Cubic Ba2PtNiSe6 from first principles

Ba2PtNiSe6 was built from Sr2PtNiO6 (R-3) by replacing Sr by Ba, then replacing O by Se.

How was it computed?
The geometry is from r2SCAN (VASP, 520 eV cutoff) under symmetry constraints. Single-point runs followed with the hybrid HSE06 (VASP). Values from PBEsol (VASP) and r2SCAN-L (VASP) follow a separate relaxation.

Computing times, on virtual CPUs of a shared Intel Xeon server
Method | k-points | One run
r2SCAN (VASP) | 6×6×6 | not given
r2SCAN (GPAW) | 6×6×6 | 4.6 min on 8 CPUs
PBEsol (VASP) | 6×6×6 | not given
SCAN (VASP) | 6×6×6 | not given
r2SCAN-L (VASP) | 6×6×6 | not given
HSE06 (VASP) | 6×6×6 | not given
HSE12 (VASP) | 3×3×3 | not given
PBEsol+DMFT (w2dynamics) | 6×6×6 | not given
One run is the wall time to compute the 10-atom cell from scratch, at fixed geometry with those k-points, plus any analysis of its bands, orbitals and charges, which differs between methods. HSE06 (VASP) takes its exact exchange from every second k-point along each axis. DMFT's k-points and times are for primitive cells, which can have fewer atoms, and one run covers its bands and all the iterations of its loop.

A machine-learned potential finds that this structure, once disturbed, distorts and gains at least 97 meV per atom. The properties listed below are for a state with no moment on Ni. HSE06 tends to make a metal's bands too wide and its moments too large, so a GGA is often nearer to measurement. r2SCAN-L is an orbital-free form of r2SCAN, which takes the density's Laplacian in place of the kinetic energy density. The density of states is a broadened average over interpolated bands, and can be 20% or more from the value at the Fermi level itself.

Where are the atoms?
The crystal is cubic, Fm-3m (No. 225), with a = 9.953 Å. Its sites are Se 24e (0, 0, 0.245); Ni 4a (0, 0, 0); Ba 8c (1/4, 1/4, 1/4); Pt 4b (0, 0, 1/2).

What does the calculation predict?
Property | r2SCAN | HSE06 | PBEsol | r2SCAN-L
Formation energy (eV/atom) | −0.906 | n/a | −0.797 | −0.875
Volume per atom (Å³) | 24.65 | n/a | 23.69 | 24.90
Bulk modulus (GPa) | 67 | n/a | 72 | n/a
Density of states at E_F (states/eV per atom) | 0.89 | 0.46 | 0.90 | 0.98
Shear modulus (GPa) | 8 | n/a | n/a | n/a
Debye temperature from elasticity (K) | 129 | n/a | n/a | n/a

It has no band gap in r2SCAN, and the states at the Fermi level are mainly Se p. It has none in HSE06 either. Dynamical mean-field theory (PBEsol+DMFT in w2dynamics; U = 8.5 eV and J = 0.93 eV on Ni d; a static U of 3 eV on Se p) describes the paramagnet at 600 K. Such results depend on U and J, and some true Mott insulators stay metals. The paramagnet is a Fermi liquid. It has a mass enhancement of 1.1 and no large unscreened d moment.